Relaxed structures: B3P2Sb

Films of B3P2Sb with (11-20) faces were cut to different thicknesses. Each has the bulk's composition, and bare surfaces. Indices refer to the conventional cell of the ordered crystal (P3m1). On the cubic axes of the simpler crystal in which P and Sb aren't told apart, (11-20) is of the type {110}. The in-plane lattice was held at the bulk's, and all atoms relaxed.

The (11-20) surface of B3P2Sb (P3m1), 5.1 Å film, relaxed in PBE (VASP):
18
Lattice="8.3522 0 0 0 5.8789 0 0 0 16.3926" pbc="T T F"
Sb 4.817 4.838 6.072
P 7.752 1.043 6.505
P 1.942 3.037 6.462
B 5.9 0.792 6.743
B 0.123 2.797 7.011
B 2.712 4.727 7.003
P 1.92 0.137 8.196
B 8.308 0.055 8.196
B 2.47 2.072 8.196
Sb 4.78 2.079 8.196
B 5.675 4.144 8.196
P 7.612 4.077 8.196
B 0.123 2.797 9.381
B 2.712 4.727 9.389
B 5.9 0.792 9.649
P 7.752 1.043 9.887
P 1.942 3.037 9.931
Sb 4.817 4.838 10.32

The (11-20) surface of B3P2Sb (P3m1), 6.8 Å film, relaxed in PBE (VASP):
24
Lattice="8.3522 0 0 0 5.8789 0 0 0 18.0889" pbc="T T F"
Sb 4.823 4.833 5.954
P 7.772 1.015 6.539
P 1.958 2.99 6.589
B 5.873 0.772 6.707
B 0.108 2.784 7.043
B 2.717 4.747 6.955
B 5.702 4.095 8.038
B 8.327 0.033 8.229
P 1.95 0.071 8.237
B 2.581 1.976 8.222
Sb 4.85 2.043 8.164
P 7.629 4.035 8.202
P 7.629 1.096 9.887
P 1.95 3.01 9.852
B 8.327 2.973 9.86
B 2.581 4.915 9.867
Sb 4.85 4.982 9.925
B 5.702 1.156 10.051
B 0.108 5.723 11.046
B 2.717 1.808 11.134
B 5.873 3.712 11.382
P 1.958 0.051 11.5
P 7.772 3.954 11.55
Sb 4.823 1.894 12.135

The (11-20) surface of B3P2Sb (P3m1), 8.5 Å film, relaxed in PBE (VASP):
30
Lattice="8.3522 0 0 0 5.8789 0 0 0 19.7853" pbc="T T F"
Sb 4.836 4.799 5.946
P 7.798 1.001 6.548
P 1.964 2.984 6.584
B 5.901 0.75 6.651
B 2.734 4.735 6.968
B 0.124 2.772 7.06
B 5.702 4.059 8.039
Sb 4.848 2.019 8.073
P 7.631 4.026 8.228
B 8.34 0.03 8.26
P 1.958 0.065 8.262
B 2.56 1.991 8.255
P 7.685 1.028 9.893
B 5.753 1.091 9.893
P 1.946 2.982 9.893
B 8.295 2.98 9.893
B 2.574 4.921 9.893
Sb 4.854 4.963 9.893
B 8.34 0.03 11.525
P 1.958 0.065 11.523
B 2.56 1.991 11.53
P 7.631 4.026 11.558
Sb 4.848 2.019 11.712
B 5.702 4.059 11.747
B 0.124 2.772 12.725
B 2.734 4.735 12.818
B 5.901 0.75 13.135
P 7.798 1.001 13.237
P 1.964 2.984 13.201
Sb 4.836 4.799 13.84

The (11-20) surface of B3P2Sb (P3m1), 10.2 Å film, relaxed in PBE (VASP):
36
Lattice="8.3522 0 0 0 5.8789 0 0 0 21.4816" pbc="T T F"
Sb 4.822 4.795 5.916
P 7.806 0.99 6.582
P 1.972 2.978 6.623
B 5.91 0.72 6.654
B 2.741 4.733 6.984
B 0.132 2.762 7.086
B 5.711 4.051 7.99
Sb 4.86 2.006 8.068
P 7.638 4.017 8.24
B 0.001 0.017 8.282
P 1.967 0.054 8.287
B 2.579 1.976 8.282
Sb 4.851 4.953 9.82
P 7.687 1.022 9.909
B 5.759 1.073 9.887
P 1.95 2.98 9.907
B 8.31 2.975 9.915
B 2.561 4.929 9.933
B 2.561 1.99 11.549
P 1.95 0.041 11.574
B 8.31 0.035 11.566
B 5.759 4.013 11.595
P 7.687 3.962 11.572
Sb 4.851 2.014 11.662
P 7.638 1.077 13.242
B 0.001 2.957 13.199
P 1.967 2.993 13.195
B 2.579 4.915 13.199
Sb 4.86 4.946 13.414
B 5.711 1.111 13.492
B 0.132 5.701 14.396
B 2.741 1.793 14.498
B 5.91 3.66 14.827
P 1.972 0.039 14.858
P 7.806 3.93 14.9
Sb 4.822 1.856 15.566
